Relaxed structures: CuO

In CuO, one Cu atom in 16 was replaced by Co or Sn. All runs used one cell of 32 atoms, in which the atoms and the lattice relaxed.

Co substituting for Cu in CuO (P42/mmc), 1 in 16, spin-polarized, relaxed in r2SCAN:
{"group": "Fmmm", "cell": {"a": 10.32, "b": 11.488, "c": 11.548}, "sites": [["Co", "4a", 0, 0, 0], ["Cu", "4b", 0, 0, 0.5], ["Cu", "8c", 0, 0.25, 0.25], ["Cu", "8h", 0, 0.2498, 0.5], ["Cu", "8i", 0, 0, 0.249], ["Cu", "32p", 0.2493, 0.123, 0.1253], ["O", "16o", 0.1208, 0.1186, 0], ["O", "16o", 0.1265, 0.1258, 0.5], ["O", "32p", 0.1254, 0.125, 0.2499]]}

Co substituting for Cu in CuO (P42/mmc), 1 in 16, spin-polarized, relaxed in PBEsol:
{"group": "Fmmm", "cell": {"a": 10.17, "b": 11.511, "c": 11.569}, "sites": [["Co", "4b", 0, 0, 0.5], ["Cu", "4a", 0, 0, 0], ["Cu", "8c", 0, 0.25, 0.25], ["Cu", "8h", 0, 0.2474, 0.5], ["Cu", "8i", 0, 0, 0.2549], ["Cu", "32p", 0.2491, 0.1226, 0.3749], ["O", "16o", 0.1226, 0.1177, 0.5], ["O", "16o", 0.1257, 0.1264, 0], ["O", "32p", 0.125, 0.125, 0.2499]]}

Co substituting for Cu in CuO (P42/mmc), 1 in 16, spin-polarized, relaxed in r2SCAN+rVV10:
{"group": "Fmmm", "cell": {"a": 10.313, "b": 11.433, "c": 11.486}, "sites": [["Co", "4b", 0, 0, 0.5], ["Cu", "4a", 0, 0, 0], ["Cu", "8c", 0, 0.25, 0.25], ["Cu", "8h", 0, 0.2498, 0], ["Cu", "8i", 0, 0, 0.251], ["Cu", "32p", 0.2492, 0.123, 0.3747], ["O", "16o", 0.1208, 0.1187, 0.5], ["O", "16o", 0.1265, 0.1258, 0], ["O", "32p", 0.1254, 0.1251, 0.25]]}

Sn substituting for Cu in CuO (P42/mmc), 1 in 16, relaxed in r2SCAN:
{"group": "Fmm2", "cell": {"a": 10.368, "b": 11.706, "c": 11.661}, "sites": [["Cu", "4a", 0, 0, 0.125], ["Cu", "4a", 0, 0, 0.3774], ["Cu", "4a", 0, 0, 0.6219], ["Cu", "8c", 0, 0.247, 0.3809], ["Cu", "8c", 0, 0.2496, 0.1245], ["Cu", "16e", 0.2446, 0.1272, 0.2503], ["Cu", "16e", 0.248, 0.1258, 0.503], ["O", "16e", 0.1233, 0.1244, 0.1242], ["O", "16e", 0.124, 0.1218, 0.3784], ["O", "16e", 0.1262, 0.1281, 0.627], ["O", "16e", 0.1291, 0.1299, 0.8778], ["Sn", "4a", 0, 0, 0.8394]]}

Sn substituting for Cu in CuO (P42/mmc), 1 in 16, relaxed in PBEsol:
{"group": "Fmm2", "cell": {"a": 10.298, "b": 11.714, "c": 11.66}, "sites": [["Cu", "4a", 0, 0, 0.3817], ["Cu", "4a", 0, 0, 0.6246], ["Cu", "4a", 0, 0, 0.8774], ["Cu", "8c", 0, 0.2471, 0.6214], ["Cu", "8c", 0, 0.2496, 0.8778], ["Cu", "16e", 0.2447, 0.1273, 0.7518], ["Cu", "16e", 0.2479, 0.1263, 0.4992], ["O", "16e", 0.1235, 0.1246, 0.8779], ["O", "16e", 0.1239, 0.122, 0.6238], ["O", "16e", 0.126, 0.1277, 0.3754], ["O", "16e", 0.1299, 0.1318, 0.1242], ["Sn", "4a", 0, 0, 0.1641]]}

Sn substituting for Cu in CuO (P42/mmc), 1 in 16, relaxed in r2SCAN+rVV10:
{"group": "Fmm2", "cell": {"a": 10.364, "b": 11.644, "c": 11.599}, "sites": [["Cu", "4a", 0, 0, 0.1305], ["Cu", "4a", 0, 0, 0.3738], ["Cu", "4a", 0, 0, 0.6258], ["Cu", "8c", 0, 0.2469, 0.3699], ["Cu", "8c", 0, 0.2496, 0.6262], ["Cu", "16e", 0.2446, 0.1273, 0.5006], ["Cu", "16e", 0.2482, 0.1258, 0.2478], ["O", "16e", 0.1233, 0.1244, 0.6267], ["O", "16e", 0.1241, 0.1218, 0.3724], ["O", "16e", 0.1262, 0.128, 0.1239], ["O", "16e", 0.1291, 0.1301, 0.8731], ["Sn", "4a", 0, 0, 0.9123]]}
